Crystal record: Ca4MgAu (F-43m)

The starting structure is a calculated one from the Materials Cloud three-dimensional crystals database, as copied in the data set Massive Atomic Diversity.

How was it computed?
Our DFT code relaxed the cell in r2SCAN, with our DFT code's soft PAW datasets, plane waves to 500 eV, Gaussian smearing of 0.1 eV. A copy was also relaxed with PBEsol (our DFT code), the machine-learned potential MACE-MPA-0 and the hybrid HSE12 (our DFT code).

Computing times, on virtual CPUs of a shared AMD EPYC server
Method | k-points | One run
r2SCAN (our DFT code) | 4×4×4 | 97 s on 2 CPUs
r2SCAN (VASP) | 4×4×4 | not given
PBEsol (our DFT code) | 4×4×4 | 47 s on 2 CPUs
r2SCAN+SOC (our DFT code) | 4×4×4 | 74 s on 8 CPUs
HSE12 (our DFT code) | 4×4×4 | 90 s on 16 CPUs
HSE06 (our DFT code) | 4×4×4 | 89 s on 16 CPUs
MACE-MPA-0 | n/a | under 1 s on 1 CPU
One run is the wall time to compute the 24-atom cell from scratch, at fixed geometry with those k-points, plus any analysis of its bands, orbitals and charges, which differs between methods.

HSE12 tends to make a metal's bands too wide and its moments too large, so a GGA is often nearer to measurement. HSE12 is a refit of the screened hybrid HSE06, with more exact exchange. The density of states is a broadened average over interpolated bands, and can be 20% or more from the value at the Fermi level itself. The k-mesh alone can make changes of about 3% in the density of states, so its trend here is hardly resolved.

Where are the atoms?
data_Ca4MgAu
_symmetry_space_group_name_H-M 'F-43m'
_symmetry_Int_Tables_number 216
_cell_length_a 14.635
_cell_length_b 14.635
_cell_length_c 14.635
_cell_angle_alpha 90
_cell_angle_beta 90
_cell_angle_gamma 90
loop_
_atom_site_label
_atom_site_fract_x
_atom_site_fract_y
_atom_site_fract_z
Mg1 0.1727 0.1727 0.3273
Ca1 0.097 0.097 0.097
Ca2 0 0 0.3097
Ca3 0.0555 0.25 0.75
Au1 0.1098 0.1098 0.8902

What does the calculation predict?
Property | r2SCAN | PBEsol | MACE-MPA-0 | HSE12
Formation energy (eV/atom) | −0.370 | −0.346 | −0.369 | n/a
Bulk modulus (GPa) | n/a | 29 | 27 | n/a
Density of states within 0.4 eV of E_F (states/eV per atom) | 0.86 | 0.94 | n/a | 0.65
Shear modulus (GPa) | n/a | 12 | 13 | n/a

What is known of its stability?
At 0 K, PBEsol finds no imaginary vibration at the zone centre.